Monoclinic Fe2CoAs3 from first principles

The starting structure is that of Cr2CoP3 (Pm), with Cr replaced by Fe, and P replaced by As.

VASP relaxed the atoms and the lattice in PBE, with PBE PAW potentials (Fe_pv, Co, As), a 520 eV cutoff, Gaussian smearing of 0.1 eV and 5×8×2 k-points along the computed cell's own vectors. The spins are collinear and spin–orbit coupling is left out, so no moment has an orbital part. An atom's moment is the part within a sphere round it, so the atoms' moments needn't add up to the cell's. In a test, such moments on V to Ni lay typically 0.2 to 0.4 μB from measured ordered moments. In a test, a search of spin orders like the one below ended with antiparallel spins for three in four known antiferromagnets, and with parallel ones for seven in eight ferromagnets.

Computing times, on virtual CPUs of a shared Intel Xeon server
Method | k-points | Work | Runs | Total CPU time
PBE (VASP) | 5×8×2 | 1 cell of 24 atoms, relaxed | 11 | 45 h
A total includes any relaxation, mostly from another method's geometry, and further runs for band edges, spin states, other properties or references, whose cells and meshes can differ.

The PBE formation energy is against the pure elements, each relaxed by the same method, and has no fitted corrections. In a test on known compounds, such values lay typically 0.05 eV per atom from measured enthalpies, and over 0.18 in one case of ten. It doesn't show whether the crystal is stable against other compounds.

Property | Method and value
Net spin moment of the 24-atom cell | PBE gives 0.35 μB
Formation energy | PBE gives −0.252 eV/atom
Volume | PBE gives 13.41 Å³ per atom

In PBE the state given has antiparallel spins that don't cancel, and no gap or one of under 0.1 eV. Its spins started with sizes of 3 μB on some of the Fe. The crystal was first relaxed from a start with parallel spins, and two other patterns of signs were then tried at that geometry. The lower lay 6 meV per atom of Fe below the first state, so it was relaxed in its turn and is the one given. The first had antiparallel spins that don't cancel, with a net moment of 1.91 μB for this cell. So small a difference leaves the true order open. The relaxation kept the symmetry of the atoms and their starting spins. Any distortions of under 0.02 Å were then averaged out.

The crystal is monoclinic (Pm). Its 24-atom cell in extended XYZ format, in Å:
24
Lattice="5.3191 0 -0.0183 0 3.4017 0 -0.0642 0 17.7838" pbc="T T T"
Fe 5.287 0 7.105
Fe 0.012 0 1.172
Fe 2.612 1.701 15.995
Fe 2.6 1.701 10.094
Fe 2.643 1.701 4.151
Fe -0.05 1.701 16.573
Fe 5.257 1.701 10.675
Fe 5.297 1.701 4.72
Co 2.598 0 13.627
Co 2.62 0 7.697
Co 2.664 0 1.749
Co 5.253 0 13.031
As 3.682 0 17.253
As 3.654 0 11.349
As 3.698 0 5.417
As 1.028 0 15.328
As 1.026 0 9.376
As 1.072 0 3.435
As 1.549 1.701 12.341
As 1.588 1.701 6.397
As 1.624 1.701 0.456
As 4.215 1.701 14.33
As 4.203 1.701 8.418
As 4.246 1.701 2.476

Spin moments in μB, in the same order of atoms:
PBE: 0.98 0.99 0.03 0.06 −0.04 0.25 −0.89 −0.96 0.04 −0.01 −0.07 −0.01 −0.02 0.01 0.00 0.00 0.00 0.00 0.01 0.00 −0.02 0.00 0.00 0.00